Relaxed structures: CoGa2

Films of CoGa2 with (100) faces were cut to different thicknesses. Each has the bulk's composition, and bare surfaces. The in-plane lattice was held at the bulk's, and all atoms relaxed.

CoGa2 (I4/mmm), relaxed in PBEsol:
{"group": "I4/mmm", "cell": {"a": 3.953, "c": 11.163}, "sites": [["Co", "4e", 0, 0, 0.1172], ["Ga", "4c", 0, 0.5, 0], ["Ga", "4d", 0, 0.5, 0.25]]}

CoGa2 (I4/mmm), relaxed in r2SCAN+rVV10:
{"group": "I4/mmm", "cell": {"a": 3.951, "c": 11.151}, "sites": [["Co", "4e", 0, 0, 0.117], ["Ga", "4c", 0, 0.5, 0], ["Ga", "4d", 0, 0.5, 0.25]]}

The (100) surface of CoGa2 (I4/mmm), 4.0 Å film, relaxed in r2SCAN:
12
Lattice="11.1767 0 0 0 3.9666 0 0 0 14.9767" pbc="T T F"
Ga 5.588 0 6.146
Ga 0 0 6.436
Co 4.363 1.983 6.59
Co 6.813 1.983 6.59
Ga 2.963 0 6.7
Ga 8.214 0 6.7
Ga 2.625 1.983 8.277
Ga 8.551 1.983 8.277
Co 1.225 0 8.387
Co 9.952 0 8.387
Ga 5.588 1.983 8.541
Ga 0 1.983 8.831

The (100) surface of CoGa2 (I4/mmm), 4.0 Å film, relaxed in PBEsol:
12
Lattice="11.163 0 0 0 3.9533 0 0 0 14.9767" pbc="T T F"
Ga 5.582 0 6.168
Ga 0 0 6.439
Co 4.343 1.977 6.587
Co 6.82 1.977 6.587
Ga 2.944 0 6.67
Ga 8.219 0 6.67
Ga 2.638 1.977 8.306
Ga 8.525 1.977 8.306
Co 1.239 0 8.39
Co 9.924 0 8.39
Ga 5.582 1.977 8.538
Ga 0 1.977 8.808

The (100) surface of CoGa2 (I4/mmm), 4.0 Å film, relaxed in r2SCAN+rVV10:
12
Lattice="11.1504 0 0 0 3.9509 0 0 0 14.9767" pbc="T T F"
Ga 5.575 0 6.142
Ga 0 0 6.443
Co 4.348 1.975 6.582
Co 6.802 1.975 6.582
Ga 2.939 0 6.685
Ga 8.211 0 6.685
Ga 2.636 1.975 8.291
Ga 8.514 1.975 8.291
Co 1.227 0 8.394
Co 9.923 0 8.394
Ga 5.575 1.975 8.533
Ga 0 1.975 8.835

The (100) surface of CoGa2 (I4/mmm), 5.9 Å film, relaxed in r2SCAN:
18
Lattice="11.1767 0 0 0 3.9666 0 0 0 16.9534" pbc="T T F"
Ga 5.588 0 6.141
Ga 0 0 6.472
Co 4.315 1.983 6.524
Co 6.862 1.983 6.524
Ga 2.905 0 6.656
Ga 8.272 0 6.656
Co 1.31 0 8.477
Co 9.867 0 8.477
Ga 0 1.983 8.477
Ga 2.823 1.983 8.477
Ga 5.588 1.983 8.477
Ga 8.353 1.983 8.477
Ga 2.905 0 10.298
Ga 8.272 0 10.298
Co 4.315 1.983 10.429
Co 6.862 1.983 10.429
Ga 0 0 10.482
Ga 5.588 0 10.812

The (100) surface of CoGa2 (I4/mmm), 5.9 Å film, relaxed in PBEsol:
18
Lattice="11.163 0 0 0 3.9533 0 0 0 16.9534" pbc="T T F"
Ga 5.582 0 6.151
Ga 0 0 6.47
Co 4.305 1.977 6.529
Co 6.858 1.977 6.529
Ga 2.906 0 6.652
Ga 8.257 0 6.652
Co 1.314 0 8.477
Co 9.849 0 8.477
Ga 0 1.977 8.477
Ga 2.819 1.977 8.477
Ga 5.582 1.977 8.477
Ga 8.344 1.977 8.477
Ga 2.906 0 10.301
Ga 8.257 0 10.301
Co 4.305 1.977 10.425
Co 6.858 1.977 10.425
Ga 0 0 10.484
Ga 5.582 0 10.802

The (100) surface of CoGa2 (I4/mmm), 5.9 Å film, relaxed in r2SCAN+rVV10:
18
Lattice="11.1504 0 0 0 3.9509 0 0 0 16.9534" pbc="T T F"
Ga 5.575 0 6.151
Ga 0 0 6.473
Co 4.302 1.975 6.527
Co 6.848 1.975 6.527
Ga 2.892 0 6.654
Ga 8.258 0 6.654
Co 1.306 0 8.477
Co 9.844 0 8.477
Ga 0 1.975 8.477
Ga 2.818 1.975 8.477
Ga 5.575 1.975 8.477
Ga 8.332 1.975 8.477
Ga 2.892 0 10.299
Ga 8.258 0 10.299
Co 4.302 1.975 10.426
Co 6.848 1.975 10.426
Ga 0 0 10.48
Ga 5.575 0 10.802

The (100) surface of CoGa2 (I4/mmm), 7.9 Å film, relaxed in r2SCAN:
24
Lattice="11.1767 0 0 0 3.9666 0 0 0 18.9301" pbc="T T F"
Ga 5.588 0 6.146
Ga 0 0 6.54
Co 4.289 1.983 6.491
Co 6.888 1.983 6.491
Ga 2.886 0 6.656
Ga 8.291 0 6.656
Ga 2.755 1.983 8.421
Ga 5.588 1.983 8.384
Ga 8.421 1.983 8.421
Co 1.304 0 8.538
Co 9.872 0 8.538
Ga 0 1.983 8.59
Ga 5.588 0 10.34
Co 4.284 1.983 10.393
Co 6.893 1.983 10.393
Ga 0 0 10.547
Ga 2.833 0 10.509
Ga 8.344 0 10.509
Ga 2.702 1.983 12.274
Ga 8.474 1.983 12.274
Co 1.3 0 12.439
Co 9.877 0 12.439
Ga 5.588 1.983 12.39
Ga 0 1.983 12.784

The (100) surface of CoGa2 (I4/mmm), 7.9 Å film, relaxed in PBEsol:
24
Lattice="11.163 0 0 0 3.9533 0 0 0 18.9301" pbc="T T F"
Ga 5.582 0 6.153
Ga 0 0 6.543
Co 4.281 1.977 6.5
Co 6.882 1.977 6.5
Ga 2.888 0 6.658
Ga 8.275 0 6.658
Ga 2.758 1.977 8.434
Ga 5.582 1.977 8.39
Ga 8.405 1.977 8.434
Co 1.307 0 8.538
Co 9.856 0 8.538
Ga 0 1.977 8.596
Ga 5.582 0 10.335
Co 4.275 1.977 10.392
Co 6.888 1.977 10.392
Ga 0 0 10.541
Ga 2.823 0 10.496
Ga 8.34 0 10.496
Ga 2.693 1.977 12.272
Ga 8.47 1.977 12.272
Co 1.3 0 12.43
Co 9.863 0 12.43
Ga 5.582 1.977 12.387
Ga 0 1.977 12.777

The (100) surface of CoGa2 (I4/mmm), 7.9 Å film, relaxed in r2SCAN+rVV10:
24
Lattice="11.1504 0 0 0 3.9509 0 0 0 18.9301" pbc="T T F"
Ga 5.575 0 6.155
Ga 0 0 6.547
Co 4.274 1.975 6.494
Co 6.876 1.975 6.494
Ga 2.87 0 6.657
Ga 8.281 0 6.657
Ga 2.752 1.975 8.426
Ga 5.575 1.975 8.382
Ga 8.398 1.975 8.426
Co 1.301 0 8.543
Co 9.849 0 8.543
Ga 0 1.975 8.6
Ga 5.575 0 10.33
Co 4.274 1.975 10.387
Co 6.877 1.975 10.387
Ga 0 0 10.548
Ga 2.823 0 10.504
Ga 8.328 0 10.504
Ga 2.706 1.975 12.273
Ga 8.445 1.975 12.273
Co 1.301 0 12.436
Co 9.849 0 12.436
Ga 5.575 1.975 12.383
Ga 0 1.975 12.775
